Relaxed structures: HfSe3

In HfSe3, one Se atom in 24 (site 3 of 3) was replaced by Be or B. All runs used one cell of 32 atoms, in which the atoms and the lattice relaxed.

Be substituting for Se (site 3 of 3) in HfSe3 (P21/m), 1 in 24, relaxed in r2SCAN+D3(BJ):
32
Lattice="-5.3377 7.389 0.0252 -5.3377 -7.389 0.0252 4.0711 0 9.1947" pbc="T T T"
Be -5.993 2.771 0.28
Se -3.451 -2.858 1.719
Se -6.053 -2.696 1.678
Se -0.715 0.849 1.653
Se -3.36 0.86 1.674
Se -8.788 1.011 1.744
Se -3.36 4.682 1.674
Se -6.07 1.08 1.761
Se -6.07 4.461 1.761
Hf -4.876 -4.618 3.14
Hf -4.679 -0.949 3.212
Hf 0.659 -0.898 3.187
Hf -4.479 2.771 3.19
Se -2.001 -0.955 4.297
Se -7.339 -0.892 4.322
Se -2 2.771 4.295
Se 0.772 0.971 5.14
Se -4.565 -2.818 5.165
Se -4.766 0.956 5.167
Se -4.766 4.585 5.167
Hf -1.984 0.919 6.269
Hf -1.984 4.623 6.269
Hf -1.992 -6.572 6.396
Hf -1.992 -2.664 6.396
Se -0.71 -4.618 7.746
Se -0.578 2.771 7.731
Se -3.249 -4.618 7.804
Se -6.014 -0.976 7.841
Se 2.053 -0.981 7.818
Se -3.285 -0.866 7.843
Se -0.676 -0.872 7.816
Se -3.357 2.771 7.768

Be substituting for Se (site 3 of 3) in HfSe3 (P21/m), 1 in 24, relaxed in rVV10:
32
Lattice="-5.4541 7.4851 0.0241 -5.4541 -7.4851 0.0241 4.1623 0 9.3159" pbc="T T T"
Be -6.121 2.807 0.278
Se -3.526 -2.897 1.731
Se -6.18 -2.728 1.689
Se -3.438 0.865 1.686
Se -0.726 0.856 1.665
Se -3.438 4.749 1.686
Se -8.98 1.025 1.755
Se -6.203 1.099 1.774
Se -6.203 4.515 1.774
Hf -4.983 -4.678 3.178
Hf -4.779 -0.964 3.249
Hf 0.675 -0.908 3.225
Hf -4.574 2.807 3.229
Se -2.043 -0.976 4.347
Se -2.043 2.807 4.349
Se -7.497 -0.895 4.371
Se -4.663 -2.854 5.235
Se -4.869 0.967 5.235
Se 0.791 0.983 5.211
Se -4.869 4.647 5.235
Hf -2.026 0.925 6.355
Hf -2.026 4.689 6.355
Hf -2.034 -6.661 6.487
Hf -2.034 -2.695 6.487
Se -0.592 2.807 7.839
Se -3.315 -4.678 7.923
Se -0.726 -4.678 7.851
Se -6.14 -0.988 7.947
Se 2.096 -0.995 7.928
Se -0.686 -0.883 7.923
Se -3.423 2.807 7.876
Se -3.358 -0.876 7.953

B substituting for Se (site 3 of 3) in HfSe3 (P21/m), 1 in 24, relaxed in r2SCAN+D3(BJ):
32
Lattice="-5.3159 7.4118 0.0056 -5.3098 -7.4074 0.0341 4.0605 -0.0195 9.2598" pbc="T T T"
Se -3.396 0.84 1.56
Se -0.574 0.843 1.575
Se -3.234 4.604 1.641
Se -6.036 -2.805 1.669
Se -8.669 0.981 1.667
Se -5.926 0.978 1.684
Se -3.358 -2.893 1.769
Se -5.917 4.513 1.779
Hf -4.729 -0.941 3.146
Hf -4.532 6.47 3.131
Hf -4.779 -4.672 3.18
Hf -4.472 2.734 3.164
B -1.98 -3.041 3.417
Se -1.971 -0.978 4.094
Se -1.968 2.667 4.234
Se -7.282 -0.921 4.263
Se -4.634 -2.82 5.128
Se -4.686 0.908 5.143
Se 0.76 0.907 5.122
Se -4.615 4.588 5.111
Hf -1.966 -2.831 6.084
Hf -1.966 4.558 6.214
Hf -7.274 0.766 6.326
Hf -1.962 0.884 6.262
Se -0.698 -4.665 7.632
Se -3.208 -4.668 7.659
Se -3.208 -1.024 7.711
Se -0.7 -1.03 7.687
Se -0.691 2.717 7.746
Se -5.991 -1.025 7.801
Se 2.084 -1.028 7.783
Se -3.22 2.714 7.768

B substituting for Se (site 3 of 3) in HfSe3 (P21/m), 1 in 24, relaxed in rVV10:
32
Lattice="-5.4336 7.5101 -0.0032 -5.4271 -7.5055 0.0235 4.1675 -0.0185 9.3514" pbc="T T T"
Se -3.462 0.845 1.539
Se -6.148 -2.839 1.646
Se -0.574 0.85 1.567
Se -8.85 0.996 1.645
Se -3.298 4.667 1.623
Se -6.044 0.995 1.679
Se -3.406 -2.939 1.783
Se -6.045 4.566 1.791
Hf -4.617 6.558 3.14
Hf -4.885 -4.742 3.19
Hf -4.825 -0.953 3.155
Hf -4.547 2.764 3.177
B -2.011 -3.069 3.467
Se -2.006 -0.962 4.118
Se -7.434 -0.926 4.282
Se -2.003 2.703 4.266
Se -4.705 4.65 5.15
Se -4.732 -2.857 5.167
Se -4.782 0.92 5.188
Se 0.787 0.92 5.175
Hf -2.003 -2.867 6.124
Hf -2 0.896 6.334
Hf -2.004 4.617 6.282
Hf -7.43 0.771 6.384
Se -3.274 -4.726 7.729
Se -0.71 -4.721 7.701
Se -3.274 -1.041 7.789
Se -0.711 -1.048 7.763
Se -0.701 2.756 7.833
Se -6.118 -1.041 7.878
Se 2.133 -1.045 7.881
Se -3.29 2.752 7.856
